Pb2LaTaO6 (Pmm2)

This crystal was derived from Pb2BiTaO6 (Pmm2; itself made from PbTiO3 by substitution) by replacing Bi by La.

Structure relaxed by rev-vdW-DF2 in the program VASP. Also run on that structure: the hybrid PBE0@PBE (GPAW) and LAK (VASP).

Computing times, on virtual CPUs of a shared server
Method | k-points | One run
rev-vdW-DF2 (VASP) | 8×4×6 | not given
LAK (VASP) | 8×4×6 | not given
PBE0@PBE (GPAW) | 4×2×3 | 4.6 min on 4 CPUs
One run is the wall time to compute the 10-atom cell from scratch, at fixed geometry with those k-points, plus any analysis of its bands, orbitals and charges, which differs between methods.

A machine-learned potential finds that this structure, once disturbed, distorts and gains at least 25 meV per atom. The PBE0@PBE k-mesh misses a band edge, which was reached by a step of 0.32 eV along the rev-vdW-DF2 bands. Spin-orbit coupling is left out of the properties listed below, though the crystal holds Pb.

Property | Method and value
Band gap (eV) | rev-vdW-DF2 gives 1.78, PBE0@PBE gives 3.60, LAK gives 2.22
Formation energy (eV/atom) | rev-vdW-DF2 gives −2.416
Volume per atom (Å³) | rev-vdW-DF2 gives 17.35

In rev-vdW-DF2 the gap is indirect; the valence edge is mainly O p.

data_Pb2LaTaO6
_symmetry_space_group_name_H-M 'Pmm2'
_symmetry_Int_Tables_number 25
_cell_length_a 3.991
_cell_length_b 8.016
_cell_length_c 5.422
_cell_angle_alpha 90
_cell_angle_beta 90
_cell_angle_gamma 90
loop_
_atom_site_label
_atom_site_fract_x
_atom_site_fract_y
_atom_site_fract_z
O1 0.5 0.2254 0.5517
O2 0 0 0.4853
O3 0.5 0 0.0793
O4 0 0.5 0.5631
O5 0.5 0.5 0.9521
Ta1 0.5 0 0.4142
Pb1 0 0.2723 0.828
La1 0.5 0.5 0.3662

La has 5 O at 2.24 to 2.42 Å; Ta has 5 O at 1.82 to 2.03 Å; Pb has 6 O at 2.32 to 2.87 Å.